Orthorhombic Co2NiPtSi4 from first principles

This crystal was built from CoNiSi2 (Pmm2; itself made from NiSi by substitution) by making a 1 + 1 superlattice of Ni and Pt (100) planes (on the ordered crystal's own axes).

How was it computed?
VASP relaxed the cell in PBEsol, with PBE PAW potentials (Si, Co, Ni, Pt), a 450 eV cutoff, Gaussian smearing of 0.1 eV. A copy was also relaxed with the machine-learned potential PET-OMat-S.

Computing times, on virtual CPUs of a shared server
Method | k-points | One run
PBEsol (VASP) | 11×8×7 | not given
r2SCAN (Quantum ESPRESSO) | 11×8×7 | 7.1 min on 16 CPUs
PET-OMat-S | n/a | under 1 s on 1 CPU
One run is the wall time to compute the 8-atom cell from scratch, at fixed geometry with those k-points, plus any analysis of its bands, orbitals and charges, which differs between methods.

The density of states is a broadened average over interpolated bands, and can be 20% or more from the value at the Fermi level itself. The orbitals' densities at the program's own Fermi level add up to more than the PBEsol density of states. Two such values in three are over 10% too low, and some by half. The properties listed below are for a state with no moment on Co or Ni.

Where are the atoms?
The crystal is orthorhombic (Pmm2). Its primitive cell in extended XYZ format, in Å:
8
Lattice="3.1795 0 0 0 4.8112 0 0 0 6.2439" pbc="T T T"
Si 0 4.079 6.142
Si 0 4.079 3.224
Si 1.59 0.796 1.561
Si 1.59 0.767 4.683
Co 0 1.577 6.128
Co 0 1.577 3.237
Pt 1.59 3.185 1.561
Ni 1.59 3.182 4.683

What does the calculation predict?
Property | Method and value
Formation energy (eV/atom) | PBEsol gives −0.556, PET-OMat-S gives −0.461
Volume per atom (Å³) | PBEsol gives 11.94, PET-OMat-S gives 12.28
Bulk modulus (GPa) | PET-OMat-S gives 187
Density of states within 0.4 eV of E_F (states/eV per atom) | PBEsol gives 0.45

It has no band gap in PBEsol, and the states at the Fermi level are mainly Co d.

What is known of its stability?
At 0 K, PET-OMat-S finds it unstable, with imaginary vibration in a supercell of 32 atoms (down to 65i cm⁻¹).